Relaxed structures: Fe3PtPd2

One point defect at a time was put into Fe3PtPd2: Pd-on-Fe antisite (next to 4 Fe, 6 Pd and 2 Pt); Pd vacancy; Pt vacancy. The perfect cell has 36 atoms. Its lattice was held, and the atoms relaxed.

A neutral Pd-on-Fe antisite (next to 4 Fe, 6 Pd and 2 Pt) in Fe3PtPd2 (Cmmm), 36-atom cell, spin-polarized, relaxed in PBEsol:
{"group": "Amm2", "cell": {"a": 7.418, "b": 11.356, "c": 11.344}, "sites": [["Fe", "2a", 0, 0, 0.3339], ["Fe", "2a", 0, 0, 0.999], ["Fe", "2b", 0.5, 0, 0.0003], ["Fe", "2b", 0.5, 0, 0.3317], ["Fe", "2b", 0.5, 0, 0.6682], ["Fe", "4d", 0, 0.1655, 0.4994], ["Fe", "4d", 0, 0.1663, 0.8329], ["Fe", "4d", 0, 0.1672, 0.1677], ["Fe", "4e", 0.5, 0.1657, 0.1675], ["Fe", "4e", 0.5, 0.1687, 0.8359], ["Fe", "4e", 0.5, 0.1697, 0.4967], ["Pd", "2a", 0, 0, 0.6657], ["Pd", "4c", 0.2484, 0, 0.1658], ["Pd", "4c", 0.2582, 0, 0.4992], ["Pd", "8f", 0.248, 0.1667, 0.0011], ["Pd", "8f", 0.2565, 0.1679, 0.6659], ["Pt", "4c", 0.2561, 0, 0.8352], ["Pt", "8f", 0.2484, 0.1666, 0.3331]]}

A neutral Pd vacancy in Fe3PtPd2 (Cmmm), 36-atom cell, spin-polarized, relaxed in PBEsol:
{"group": "Amm2", "cell": {"a": 7.418, "b": 11.356, "c": 11.344}, "sites": [["Fe", "4c", 0.2448, 0, 0.3368], ["Fe", "4c", 0.2478, 0, 0.6655], ["Fe", "4c", 0.2503, 0, 0.9988], ["Fe", "8f", 0.2459, 0.1636, 0.4988], ["Fe", "8f", 0.2496, 0.1672, 0.1681], ["Fe", "8f", 0.2499, 0.167, 0.8328], ["Pd", "2a", 0, 0, 0.1665], ["Pd", "2b", 0.5, 0, 0.1662], ["Pd", "2b", 0.5, 0, 0.5012], ["Pd", "4d", 0, 0.1629, 0.6619], ["Pd", "4d", 0, 0.1672, 0.0009], ["Pd", "4e", 0.5, 0.1665, 0.6655], ["Pd", "4e", 0.5, 0.1672, 0.001], ["Pt", "2a", 0, 0, 0.8322], ["Pt", "2b", 0.5, 0, 0.8331], ["Pt", "4d", 0, 0.1641, 0.3362], ["Pt", "4e", 0.5, 0.166, 0.3339]]}

A neutral Pt vacancy in Fe3PtPd2 (Cmmm), 36-atom cell, spin-polarized, relaxed in PBEsol:
{"group": "Cmmm", "cell": {"a": 11.344, "b": 11.356, "c": 7.418}, "sites": [["Fe", "4k", 0, 0, 0.251], ["Fe", "8n", 0, 0.333, 0.2507], ["Fe", "8o", 0.1654, 0.5, 0.2518], ["Fe", "16r", 0.1658, 0.1668, 0.2509], ["Pd", "4g", 0.1677, 0, 0], ["Pd", "4h", 0.1682, 0, 0.5], ["Pd", "8p", 0.1675, 0.3334, 0], ["Pd", "8q", 0.1633, 0.338, 0.5], ["Pt", "2b", 0, 0.5, 0], ["Pt", "4i", 0, 0.1665, 0], ["Pt", "4j", 0, 0.1682, 0.5]]}
